Relaxed structures: MoIr

Biaxial strain was applied to MoIr in the (001) plane. Positive strain is tensile. The atoms and the rest of the lattice relaxed, so that the only stress is the imposed one.

MoIr (Pmma), relaxed in vdW-DF2 (VASP):
{"group": "Pmma", "cell": {"a": 4.556, "b": 2.844, "c": 4.974}, "sites": [["Ir", "2f", 0.25, 0.5, 0.3233], ["Mo", "2e", 0.25, 0, 0.8299]]}

MoIr (Pmma), relaxed in HSEsol+SOC (our DFT code):
{"group": "Pmma", "cell": {"a": 4.385, "b": 2.727, "c": 4.768}, "sites": [["Ir", "2f", 0.25, 0.5, 0.3238], ["Mo", "2e", 0.25, 0, 0.8294]]}

MoIr (Pmma), -2% biaxial strain in the (001) plane, relaxed in PBEsol (our DFT code):
{"group": "Pmma", "cell": {"a": 4.321, "b": 2.69, "c": 4.86}, "sites": [["Ir", "2f", 0.25, 0.5, 0.3266], ["Mo", "2e", 0.25, 0, 0.8316]]}

MoIr (Pmma), -2% biaxial strain in the (001) plane, relaxed in vdW-DF2 (VASP):
{"group": "Pmma", "cell": {"a": 4.465, "b": 2.787, "c": 5.04}, "sites": [["Ir", "2f", 0.25, 0.5, 0.3242], ["Mo", "2e", 0.25, 0, 0.8319]]}

MoIr (Pmma), -2% biaxial strain in the (001) plane, relaxed in r2SCAN (our DFT code):
{"group": "Pmma", "cell": {"a": 4.339, "b": 2.703, "c": 4.888}, "sites": [["Ir", "2f", 0.25, 0.5, 0.3259], ["Mo", "2e", 0.25, 0, 0.8317]]}

MoIr (Pmma), -2% biaxial strain in the (001) plane, relaxed in HSE06 (our DFT code):
{"group": "Pmma", "cell": {"a": 4.325, "b": 2.685, "c": 4.858}, "sites": [["Ir", "2f", 0.25, 0.5, 0.3254], ["Mo", "2e", 0.25, 0, 0.8321]]}

MoIr (Pmma), -2% biaxial strain in the (001) plane, relaxed in HSEsol+SOC (our DFT code):
{"group": "Pmma", "cell": {"a": 4.298, "b": 2.672, "c": 4.838}, "sites": [["Ir", "2f", 0.25, 0.5, 0.3262], ["Mo", "2e", 0.25, 0, 0.8328]]}

MoIr (Pmma), -1% biaxial strain in the (001) plane, relaxed in PBEsol (our DFT code):
{"group": "Pmma", "cell": {"a": 4.365, "b": 2.718, "c": 4.828}, "sites": [["Ir", "2f", 0.25, 0.5, 0.326], ["Mo", "2e", 0.25, 0, 0.8305]]}

MoIr (Pmma), -1% biaxial strain in the (001) plane, relaxed in vdW-DF2 (VASP):
{"group": "Pmma", "cell": {"a": 4.511, "b": 2.816, "c": 5.006}, "sites": [["Ir", "2f", 0.25, 0.5, 0.3237], ["Mo", "2e", 0.25, 0, 0.8308]]}

MoIr (Pmma), -1% biaxial strain in the (001) plane, relaxed in r2SCAN (our DFT code):
{"group": "Pmma", "cell": {"a": 4.383, "b": 2.73, "c": 4.855}, "sites": [["Ir", "2f", 0.25, 0.5, 0.3254], ["Mo", "2e", 0.25, 0, 0.8306]]}

MoIr (Pmma), -1% biaxial strain in the (001) plane, relaxed in HSE06 (our DFT code):
{"group": "Pmma", "cell": {"a": 4.369, "b": 2.713, "c": 4.824}, "sites": [["Ir", "2f", 0.25, 0.5, 0.3244], ["Mo", "2e", 0.25, 0, 0.8305]]}

MoIr (Pmma), -1% biaxial strain in the (001) plane, relaxed in HSEsol+SOC (our DFT code):
{"group": "Pmma", "cell": {"a": 4.341, "b": 2.699, "c": 4.801}, "sites": [["Ir", "2f", 0.25, 0.5, 0.3249], ["Mo", "2e", 0.25, 0, 0.831]]}

MoIr (Pmma), +1% biaxial strain in the (001) plane, relaxed in PBEsol (our DFT code):
{"group": "Pmma", "cell": {"a": 4.453, "b": 2.773, "c": 4.767}, "sites": [["Ir", "2f", 0.25, 0.5, 0.325], ["Mo", "2e", 0.25, 0, 0.8286]]}

MoIr (Pmma), +1% biaxial strain in the (001) plane, relaxed in vdW-DF2 (VASP):
{"group": "Pmma", "cell": {"a": 4.602, "b": 2.873, "c": 4.942}, "sites": [["Ir", "2f", 0.25, 0.5, 0.323], ["Mo", "2e", 0.25, 0, 0.829]]}

MoIr (Pmma), +1% biaxial strain in the (001) plane, relaxed in r2SCAN (our DFT code):
{"group": "Pmma", "cell": {"a": 4.472, "b": 2.786, "c": 4.793}, "sites": [["Ir", "2f", 0.25, 0.5, 0.3245], ["Mo", "2e", 0.25, 0, 0.8286]]}

MoIr (Pmma), +1% biaxial strain in the (001) plane, relaxed in HSE06 (our DFT code):
{"group": "Pmma", "cell": {"a": 4.457, "b": 2.768, "c": 4.763}, "sites": [["Ir", "2f", 0.25, 0.5, 0.3229], ["Mo", "2e", 0.25, 0, 0.828]]}

MoIr (Pmma), +1% biaxial strain in the (001) plane, relaxed in HSEsol+SOC (our DFT code):
{"group": "Pmma", "cell": {"a": 4.429, "b": 2.754, "c": 4.739}, "sites": [["Ir", "2f", 0.25, 0.5, 0.3233], ["Mo", "2e", 0.25, 0, 0.8283]]}

MoIr (Pmma), +2% biaxial strain in the (001) plane, relaxed in PBEsol (our DFT code):
{"group": "Pmma", "cell": {"a": 4.497, "b": 2.8, "c": 4.739}, "sites": [["Ir", "2f", 0.25, 0.5, 0.3245], ["Mo", "2e", 0.25, 0, 0.8276]]}

MoIr (Pmma), +2% biaxial strain in the (001) plane, relaxed in vdW-DF2 (VASP):
{"group": "Pmma", "cell": {"a": 4.648, "b": 2.901, "c": 4.912}, "sites": [["Ir", "2f", 0.25, 0.5, 0.3227], ["Mo", "2e", 0.25, 0, 0.8282]]}

MoIr (Pmma), +2% biaxial strain in the (001) plane, relaxed in r2SCAN (our DFT code):
{"group": "Pmma", "cell": {"a": 4.516, "b": 2.813, "c": 4.763}, "sites": [["Ir", "2f", 0.25, 0.5, 0.3241], ["Mo", "2e", 0.25, 0, 0.8276]]}

MoIr (Pmma), +2% biaxial strain in the (001) plane, relaxed in HSE06 (our DFT code):
{"group": "Pmma", "cell": {"a": 4.501, "b": 2.795, "c": 4.736}, "sites": [["Ir", "2f", 0.25, 0.5, 0.3225], ["Mo", "2e", 0.25, 0, 0.827]]}

MoIr (Pmma), +2% biaxial strain in the (001) plane, relaxed in HSEsol+SOC (our DFT code):
{"group": "Pmma", "cell": {"a": 4.473, "b": 2.781, "c": 4.711}, "sites": [["Ir", "2f", 0.25, 0.5, 0.323], ["Mo", "2e", 0.25, 0, 0.8273]]}

MoIr (Pmma), +2% biaxial strain in the (001) plane, other dimensions held, relaxed in PBEsol (our DFT code):
{"group": "Pmma", "cell": {"a": 4.497, "b": 2.8, "c": 4.797}, "sites": [["Ir", "2f", 0.25, 0.5, 0.3244], ["Mo", "2e", 0.25, 0, 0.8282]]}

MoIr (Pmma), +2% biaxial strain in the (001) plane, other dimensions held, relaxed in vdW-DF2 (VASP):
{"group": "Pmma", "cell": {"a": 4.648, "b": 2.901, "c": 4.974}, "sites": [["Ir", "2f", 0.25, 0.5, 0.3224], ["Mo", "2e", 0.25, 0, 0.8289]]}

MoIr (Pmma), +2% biaxial strain in the (001) plane, other dimensions held, relaxed in r2SCAN (our DFT code):
{"group": "Pmma", "cell": {"a": 4.516, "b": 2.813, "c": 4.824}, "sites": [["Ir", "2f", 0.25, 0.5, 0.3239], ["Mo", "2e", 0.25, 0, 0.8282]]}

MoIr (Pmma), +2% biaxial strain in the (001) plane, other dimensions held, relaxed in HSE06 (our DFT code):
{"group": "Pmma", "cell": {"a": 4.501, "b": 2.795, "c": 4.793}, "sites": [["Ir", "2f", 0.25, 0.5, 0.3223], ["Mo", "2e", 0.25, 0, 0.8277]]}

MoIr (Pmma), +2% biaxial strain in the (001) plane, other dimensions held, relaxed in HSEsol+SOC (our DFT code):
{"group": "Pmma", "cell": {"a": 4.473, "b": 2.781, "c": 4.768}, "sites": [["Ir", "2f", 0.25, 0.5, 0.3229], ["Mo", "2e", 0.25, 0, 0.828]]}
